Relaxed structures: CuInO2

Films of CuInO2 with (10-10) faces were cut to different thicknesses. Each has the bulk's composition, and bare surfaces. The in-plane lattice was held at the bulk's, and all atoms relaxed.

The (10-10) surface of CuInO2 (R-3m), 3.8 Å film, relaxed in PBEsol (VASP):
16
Lattice="3.3104 0 0 0 17.3067 0 0 0 15.8668" pbc="T T F"
In 1.655 14.87 6.531
O 1.655 7.396 6.592
O 1.655 3.916 6.722
Cu 1.655 5.679 6.7
O 0 13.545 7.059
Cu 0 11.796 7.627
In 0 2.846 7.655
O 1.655 1.477 7.825
O 0 10.061 8.042
In 1.655 8.692 8.211
Cu 1.655 17.048 8.24
O 1.655 15.299 8.808
O 0 7.621 9.144
Cu 0 5.858 9.167
O 0 4.142 9.275
In 0 13.975 9.335

The (10-10) surface of CuInO2 (R-3m), 4.8 Å film, relaxed in PBEsol (VASP):
20
Lattice="3.3104 0 0 0 17.3067 0 0 0 16.8225" pbc="T T F"
In 1.655 14.449 6.251
O 1.655 3.742 6.653
O 1.655 7.252 6.842
Cu 1.655 5.549 6.965
O 0 13.349 7.234
O 0 9.81 7.59
In 0 2.944 7.655
Cu 0 11.559 7.715
O 1.655 15.521 8.244
Cu 1.655 0 8.411
In 1.655 8.653 8.411
O 1.655 1.786 8.578
Cu 0 5.748 9.108
O 0 7.497 9.233
In 0 14.362 9.167
O 0 3.958 9.589
Cu 1.655 11.758 9.857
O 1.655 10.055 9.98
O 1.655 13.565 10.169
In 1.655 2.858 10.571

The (10-10) surface of CuInO2 (R-3m), 5.7 Å film, relaxed in PBEsol (VASP):
24
Lattice="3.3104 0 0 0 17.3067 0 0 0 17.7781" pbc="T T F"
O 1.655 7.259 6.305
O 1.655 3.73 6.41
Cu 1.655 5.548 6.499
In 1.655 14.559 6.916
In 0 2.991 7.458
O 0 9.864 7.524
O 0 13.417 7.612
In 1.655 8.598 7.851
Cu 0 11.616 7.871
O 1.655 1.82 8.354
Cu 1.655 0.028 8.706
O 1.655 15.538 8.791
O 0 7.538 8.987
Cu 0 5.741 9.072
O 0 3.949 9.424
Cu 1.655 11.46 9.907
In 0 14.478 9.927
O 1.655 9.659 10.166
In 1.655 2.777 10.32
O 1.655 13.211 10.255
In 0 8.516 10.862
Cu 0 0.221 11.279
O 0 2.039 11.368
O 0 15.816 11.473
